Relaxed structures: In2Ga2AsSb3

In In2Ga2AsSb3, one As atom in 4 was replaced by Si, Se or Te. All runs used one cell of 32 atoms, in which the atoms and the lattice relaxed.

In2Ga2AsSb3 (P3m1), relaxed in r2SCAN+D3(BJ):
{"group": "P3m1", "cell": {"a": 4.374, "c": 14.484}, "sites": [["As", "1b", "1/3", "2/3", 0.7998], ["Ga", "1b", "1/3", "2/3", 0.5098], ["Ga", "1c", "2/3", "1/3", 0.7534], ["In", "1b", "1/3", "2/3", 0.9818], ["In", "1c", "2/3", "1/3", 0.2511], ["Sb", "1b", "1/3", "2/3", 0.3272], ["Sb", "1c", "2/3", "1/3", 0.0582], ["Sb", "1c", "2/3", "1/3", 0.569]]}

Si substituting for As in In2Ga2AsSb3 (P3m1), 1 in 4, relaxed in r2SCAN:
{"group": "P3m1", "cell": {"a": 8.735, "c": 14.65}, "sites": [["As", "3d", 0.0026, 0.5013, 0.2015], ["Ga", "1a", 0, 0, 0.4897], ["Ga", "1c", "2/3", "1/3", 0.2442], ["Ga", "3d", 0.1605, 0.321, 0.245], ["Ga", "3d", 0.5, 0, 0.4896], ["In", "1a", 0, 0, 0.0247], ["In", "1c", "2/3", "1/3", 0.7521], ["In", "3d", 0.0024, 0.5012, 0.0216], ["In", "3d", 0.1672, 0.3344, 0.7496], ["Sb", "1a", 0, 0, 0.6717], ["Sb", "1c", "2/3", "1/3", 0.4288], ["Sb", "1c", "2/3", "1/3", 0.9432], ["Sb", "3d", 0.1656, 0.3312, 0.9402], ["Sb", "3d", 0.1671, 0.3342, 0.4295], ["Sb", "3d", 0.5008, 0.0016, 0.6714], ["Si", "1a", 0, 0, 0.1999]]}

Si substituting for As in In2Ga2AsSb3 (P3m1), 1 in 4, relaxed in PBEsol:
{"group": "P3m1", "cell": {"a": 8.693, "c": 14.571}, "sites": [["As", "3d", 0.0032, 0.5016, 0.2026], ["Ga", "1a", 0, 0, 0.4891], ["Ga", "1c", "2/3", "1/3", 0.2425], ["Ga", "3d", 0.161, 0.322, 0.2441], ["Ga", "3d", 0.5002, 0.0005, 0.4891], ["In", "1a", 0, 0, 0.0258], ["In", "1c", "2/3", "1/3", 0.7532], ["In", "3d", 0.0033, 0.5016, 0.0223], ["In", "3d", 0.1673, 0.3346, 0.7496], ["Sb", "1a", 0, 0, 0.6713], ["Sb", "1c", "2/3", "1/3", 0.4278], ["Sb", "1c", "2/3", "1/3", 0.9442], ["Sb", "3d", 0.1653, 0.3306, 0.9403], ["Sb", "3d", 0.1671, 0.3343, 0.4289], ["Sb", "3d", 0.5011, 0.0022, 0.6711], ["Si", "1a", 0, 0, 0.2013]]}

Si substituting for As in In2Ga2AsSb3 (P3m1), 1 in 4, relaxed in r2SCAN+D3(BJ):
{"group": "P3m1", "cell": {"a": 8.682, "c": 14.582}, "sites": [["As", "3d", 0.0028, 0.5014, 0.2019], ["Ga", "1a", 0, 0, 0.4895], ["Ga", "1c", "2/3", "1/3", 0.2441], ["Ga", "3d", 0.1607, 0.3214, 0.245], ["Ga", "3d", 0.5001, 0.0001, 0.4894], ["In", "1a", 0, 0, 0.0251], ["In", "1c", "2/3", "1/3", 0.7526], ["In", "3d", 0.0028, 0.5014, 0.0219], ["In", "3d", 0.1672, 0.3345, 0.7496], ["Sb", "1a", 0, 0, 0.6712], ["Sb", "1c", "2/3", "1/3", 0.4285], ["Sb", "1c", "2/3", "1/3", 0.9434], ["Sb", "3d", 0.1655, 0.331, 0.9401], ["Sb", "3d", 0.1671, 0.3342, 0.4293], ["Sb", "3d", 0.5009, 0.0018, 0.671], ["Si", "1a", 0, 0, 0.2003]]}

Si substituting for As in In2Ga2AsSb3 (P3m1), 1 in 4, relaxed in HSE06:
{"group": "P3m1", "cell": {"a": 8.716, "c": 14.688}, "sites": [["As", "3d", 0.0025, 0.5012, 0.2006], ["Ga", "1a", 0, 0, 0.4903], ["Ga", "1c", "2/3", "1/3", 0.2453], ["Ga", "3d", 0.0003, 0.5002, 0.4899], ["Ga", "3d", 0.1603, 0.3207, 0.2455], ["In", "1a", 0, 0, 0.0239], ["In", "1c", "2/3", "1/3", 0.7521], ["In", "3d", 0.0022, 0.5011, 0.0211], ["In", "3d", 0.1672, 0.3345, 0.7499], ["Sb", "1a", 0, 0, 0.6722], ["Sb", "1c", "2/3", "1/3", 0.4293], ["Sb", "1c", "2/3", "1/3", 0.9425], ["Sb", "3d", 0.1657, 0.3314, 0.9399], ["Sb", "3d", 0.167, 0.3339, 0.4298], ["Sb", "3d", 0.5007, 0.0015, 0.6717], ["Si", "1a", 0, 0, 0.1984]]}

Se substituting for As in In2Ga2AsSb3 (P3m1), 1 in 4, spin-polarized, relaxed in r2SCAN (doubtful: the k-mesh, or the interpolation on it, may be too coarse):
{"group": "P3m1", "cell": {"a": 8.879, "c": 14.461}, "sites": [["As", "3d", 0.0014, 0.5007, 0.1995], ["Ga", "1a", 0, 0, 0.4875], ["Ga", "1c", "2/3", "1/3", 0.2475], ["Ga", "3d", 0.1766, 0.3532, 0.2473], ["Ga", "3d", 0.5002, 0.0004, 0.4903], ["In", "1a", 0, 0, 0.0147], ["In", "1c", "2/3", "1/3", 0.748], ["In", "3d", 0.166, 0.332, 0.7475], ["In", "3d", 0.5001, 0.0002, 0.0164], ["Sb", "1a", 0, 0, 0.6722], ["Sb", "1c", "2/3", "1/3", 0.4333], ["Sb", "1c", "2/3", "1/3", 0.943], ["Sb", "3d", 0.0002, 0.5001, 0.6747], ["Sb", "3d", 0.167, 0.334, 0.943], ["Sb", "3d", 0.1672, 0.3345, 0.432], ["Se", "1a", 0, 0, 0.201]]}

Se substituting for As in In2Ga2AsSb3 (P3m1), 1 in 4, spin-polarized, relaxed in PBEsol (doubtful: the k-mesh, or the interpolation on it, may be too coarse):
{"group": "P3m1", "cell": {"a": 8.838, "c": 14.371}, "sites": [["As", "3d", 0.0009, 0.5005, 0.1999], ["Ga", "1a", 0, 0, 0.4871], ["Ga", "1c", "2/3", "1/3", 0.2468], ["Ga", "3d", 0.1758, 0.3517, 0.2469], ["Ga", "3d", 0.5003, 0.0005, 0.4898], ["In", "1a", 0, 0, 0.0152], ["In", "1c", "2/3", "1/3", 0.7474], ["In", "3d", 0.1659, 0.3317, 0.7478], ["In", "3d", 0.5003, 0.0006, 0.0165], ["Sb", "1a", 0, 0, 0.6722], ["Sb", "1c", "2/3", "1/3", 0.4332], ["Sb", "1c", "2/3", "1/3", 0.9425], ["Sb", "3d", 0.0005, 0.5003, 0.6746], ["Sb", "3d", 0.1671, 0.3341, 0.9433], ["Sb", "3d", 0.1672, 0.3345, 0.4321], ["Se", "1a", 0, 0, 0.2022]]}

Se substituting for As in In2Ga2AsSb3 (P3m1), 1 in 4, spin-polarized, relaxed in r2SCAN+D3(BJ) (doubtful: the k-mesh, or the interpolation on it, may be too coarse):
{"group": "P3m1", "cell": {"a": 8.827, "c": 14.388}, "sites": [["As", "3d", 0.0012, 0.5006, 0.1998], ["Ga", "1a", 0, 0, 0.487], ["Ga", "1c", "2/3", "1/3", 0.2473], ["Ga", "3d", 0.1763, 0.3525, 0.2472], ["Ga", "3d", 0.5002, 0.0004, 0.4901], ["In", "1a", 0, 0, 0.0153], ["In", "1c", "2/3", "1/3", 0.7479], ["In", "3d", 0.1659, 0.3318, 0.7477], ["In", "3d", 0.5002, 0.0003, 0.0168], ["Sb", "1a", 0, 0, 0.6717], ["Sb", "1c", "2/3", "1/3", 0.4331], ["Sb", "1c", "2/3", "1/3", 0.9427], ["Sb", "3d", 0.0003, 0.5002, 0.6744], ["Sb", "3d", 0.167, 0.334, 0.943], ["Sb", "3d", 0.1673, 0.3346, 0.4318], ["Se", "1a", 0, 0, 0.2017]]}

Se substituting for As in In2Ga2AsSb3 (P3m1), 1 in 4, spin-polarized, relaxed in HSE06:
{"group": "P3m1", "cell": {"a": 8.879, "c": 14.46}, "sites": [["As", "3d", 0.5004, 0.0008, 0.1994], ["Ga", "1a", 0, 0, 0.4888], ["Ga", "1c", "2/3", "1/3", 0.2475], ["Ga", "3d", 0.0001, 0.5001, 0.4906], ["Ga", "3d", 0.1748, 0.3496, 0.2458], ["In", "1a", 0, 0, 0.0133], ["In", "1c", "2/3", "1/3", 0.7474], ["In", "3d", 0.1662, 0.3324, 0.7481], ["In", "3d", 0.5007, 0.0014, 0.0165], ["Sb", "1a", 0, 0, 0.6738], ["Sb", "1c", "2/3", "1/3", 0.4332], ["Sb", "1c", "2/3", "1/3", 0.9423], ["Sb", "3d", 0.0005, 0.5002, 0.6753], ["Sb", "3d", 0.1669, 0.3338, 0.4317], ["Sb", "3d", 0.1675, 0.3349, 0.9435], ["Se", "1a", 0, 0, 0.2]]}

Se substituting for As in In2Ga2AsSb3 (P3m1), 1 in 4, spin-polarized, relaxed in HSEsol:
{"group": "P3m1", "cell": {"a": 8.783, "c": 14.295}, "sites": [["As", "3d", 0.5004, 0.0008, 0.2], ["Ga", "1a", 0, 0, 0.4882], ["Ga", "1c", "2/3", "1/3", 0.2476], ["Ga", "3d", 0.0003, 0.5002, 0.4901], ["Ga", "3d", 0.1744, 0.3488, 0.2454], ["In", "1a", 0, 0, 0.0142], ["In", "1c", "2/3", "1/3", 0.7472], ["In", "3d", 0.1661, 0.3322, 0.7483], ["In", "3d", 0.5008, 0.0016, 0.0169], ["Sb", "1a", 0, 0, 0.6734], ["Sb", "1c", "2/3", "1/3", 0.4334], ["Sb", "1c", "2/3", "1/3", 0.9421], ["Sb", "3d", 0.0007, 0.5003, 0.675], ["Sb", "3d", 0.1669, 0.3338, 0.4314], ["Sb", "3d", 0.1674, 0.3348, 0.9437], ["Se", "1a", 0, 0, 0.2008]]}

Te substituting for As in In2Ga2AsSb3 (P3m1), 1 in 4, spin-polarized, relaxed in r2SCAN (doubtful: the k-mesh, or the interpolation on it, may be too coarse):
{"group": "P3m1", "cell": {"a": 8.908, "c": 14.516}, "sites": [["As", "3d", 0.0021, 0.501, 0.1997], ["Ga", "1a", 0, 0, 0.4866], ["Ga", "1c", "2/3", "1/3", 0.2471], ["Ga", "3d", 0.1842, 0.3684, 0.2509], ["Ga", "3d", 0.5011, 0.0022, 0.4914], ["In", "1a", 0, 0, 0.0038], ["In", "1c", "2/3", "1/3", 0.7503], ["In", "3d", 0.0011, 0.5006, 0.0168], ["In", "3d", 0.1666, 0.3331, 0.7455], ["Sb", "1a", 0, 0, 0.6717], ["Sb", "1c", "2/3", "1/3", 0.4327], ["Sb", "1c", "2/3", "1/3", 0.9453], ["Sb", "3d", 0.1684, 0.3368, 0.4339], ["Sb", "3d", 0.1688, 0.3376, 0.9403], ["Sb", "3d", 0.5009, 0.0019, 0.6748], ["Te", "1a", 0, 0, 0.2017]]}

Te substituting for As in In2Ga2AsSb3 (P3m1), 1 in 4, spin-polarized, relaxed in PBEsol (doubtful: the k-mesh, or the interpolation on it, may be too coarse):
{"group": "P3m1", "cell": {"a": 8.868, "c": 14.424}, "sites": [["As", "3d", 0.0008, 0.5004, 0.1998], ["Ga", "1a", 0, 0, 0.4856], ["Ga", "1c", "2/3", "1/3", 0.2479], ["Ga", "3d", 0.1835, 0.3669, 0.2509], ["Ga", "3d", 0.501, 0.0019, 0.4909], ["In", "1a", 0, 0, 0.0046], ["In", "1c", "2/3", "1/3", 0.7498], ["In", "3d", 0.0008, 0.5004, 0.0165], ["In", "3d", 0.1663, 0.3327, 0.7454], ["Sb", "1a", 0, 0, 0.6711], ["Sb", "1c", "2/3", "1/3", 0.4337], ["Sb", "1c", "2/3", "1/3", 0.9447], ["Sb", "3d", 0.1684, 0.3368, 0.4344], ["Sb", "3d", 0.1687, 0.3375, 0.9403], ["Sb", "3d", 0.5008, 0.0016, 0.6748], ["Te", "1a", 0, 0, 0.203]]}

Te substituting for As in In2Ga2AsSb3 (P3m1), 1 in 4, spin-polarized, relaxed in r2SCAN+D3(BJ) (doubtful: the k-mesh, or the interpolation on it, may be too coarse):
{"group": "P3m1", "cell": {"a": 8.856, "c": 14.441}, "sites": [["As", "3d", 0.0013, 0.5007, 0.2], ["Ga", "1a", 0, 0, 0.4863], ["Ga", "1c", "2/3", "1/3", 0.247], ["Ga", "3d", 0.184, 0.368, 0.2509], ["Ga", "3d", 0.5011, 0.0022, 0.4912], ["In", "1a", 0, 0, 0.0043], ["In", "1c", "2/3", "1/3", 0.7503], ["In", "3d", 0.0009, 0.5005, 0.0171], ["In", "3d", 0.1665, 0.333, 0.7456], ["Sb", "1a", 0, 0, 0.6712], ["Sb", "1c", "2/3", "1/3", 0.4325], ["Sb", "1c", "2/3", "1/3", 0.9451], ["Sb", "3d", 0.1684, 0.3367, 0.4339], ["Sb", "3d", 0.1689, 0.3377, 0.9403], ["Sb", "3d", 0.5009, 0.0019, 0.6745], ["Te", "1a", 0, 0, 0.2023]]}
